Crystal record: Ti2VPd3Ge3 (Amm2)

This crystal was built from Ti2MoPd3Ge3 (Amm2; itself made from TiPdGe by substitution) by replacing Mo by V.

How was it computed?
The DFT code relaxed the cell in r2SCAN, with the DFT code's soft PAW datasets, plane waves to 500 eV, Gaussian smearing of 0.1 eV. A copy was also relaxed with the hybrid HSE06 and PBEsol.

Computing times, on virtual CPUs of a shared AMD EPYC server
Method | k-points | One run
r2SCAN | 9×6×6 | 2.3 min on 1 CPU
PBEsol | 9×6×6 | 69 s on 1 CPU
r2SCAN+SOC | 9×6×6 | 2.6 min on 16 CPUs
HSE03 | 9×6×6 | 87 s on 8 CPUs
HSE06 | 9×6×6 | 1.9 min on 8 CPUs
One run is the wall time to compute the 9-atom cell from scratch, at fixed geometry with those k-points, plus any analysis of its bands, orbitals and charges, which differs between methods.

The properties listed below are for a state without spin. A further run found that under PBEsol a magnetic state lies lower, so the missing moment comes from the set-up and isn't that functional's prediction. Bulk Ti2VPd3Ge3 was computed without spin, since parallel spins gain little or nothing in it. At its relaxed geometry under PBEsol, an antiparallel start keeps its moments and ends about 20 meV per magnetic atom lower, so the moment, gap and stability given are not the ground state's. HSE06 tends to make a metal's bands too wide and its moments too large, so a GGA is often nearer to measurement. The density of states is a broadened average over interpolated bands, and can be 20% or more from the value at the Fermi level itself.

Where are the atoms?
data_Ti2VPd3Ge3
_symmetry_space_group_name_H-M 'Amm2'
_symmetry_Int_Tables_number 38
_cell_length_a 3.712
_cell_length_b 11.305
_cell_length_c 6.539
_cell_angle_alpha 90
_cell_angle_beta 90
_cell_angle_gamma 90
loop_
_atom_site_label
_atom_site_fract_x
_atom_site_fract_y
_atom_site_fract_z
Ti1 0 0.2058 0.2082
Ge1 0.5 0.3419 0.0039
Ge2 0 0 0.9853
V1 0 0 0.5877
Pd1 0.5 0.3641 0.3771
Pd2 0.5 0 0.2484

What is known of its stability?
At 0 K, r2SCAN finds no imaginary vibration in a supercell of 144 atoms.

What does the calculation predict?
Formation energy (eV/atom): r2SCAN gives −0.566, HSE06 gives −0.645, PBEsol gives −0.614
Volume per atom (Å³): r2SCAN gives 15.25, HSE06 gives 15.13, PBEsol gives 14.96
Bulk modulus (GPa): PBEsol gives 174
Density of states at E_F (states/eV per atom): r2SCAN gives 0.67, HSE06 gives 0.51, PBEsol gives 0.67
Shear modulus (GPa): PBEsol gives 75
Debye temperature from elasticity (K): PBEsol gives 402

It has no band gap in r2SCAN, and the states at the Fermi level are mainly Ti d and V d. It has none in HSE03 or HSE06 either.